Relaxed structures: ScGeSbTe4

In ScGeSbTe4, a fraction x of the Ge atoms was replaced by Sn. Every composition used one cell of 14 atoms with 2 of these sites, and the atoms and the lattice relaxed.

ScGeSbTe4 (F222), relaxed in PBEsol (Quantum ESPRESSO):
{"group": "F222", "cell": {"a": 8.378, "b": 8.392, "c": 11.721}, "sites": [["Ge", "4a", 0, 0, 0], ["Sb", "4c", 0.25, 0.25, 0.25], ["Sc", "4b", 0, 0, 0.5], ["Te", "8g", 0, 0, 0.2554], ["Te", "8h", 0.25, 0.25, 0.507]]}

ScSnSbTe4 (F222), relaxed in PBEsol (Quantum ESPRESSO):
{"group": "F222", "cell": {"a": 8.539, "b": 8.558, "c": 11.991}, "sites": [["Sb", "4c", 0.25, 0.25, 0.25], ["Sc", "4b", 0, 0, 0.5], ["Sn", "4a", 0, 0, 0], ["Te", "8g", 0, 0, 0.2632], ["Te", "8h", 0.25, 0.25, 0.5016]]}
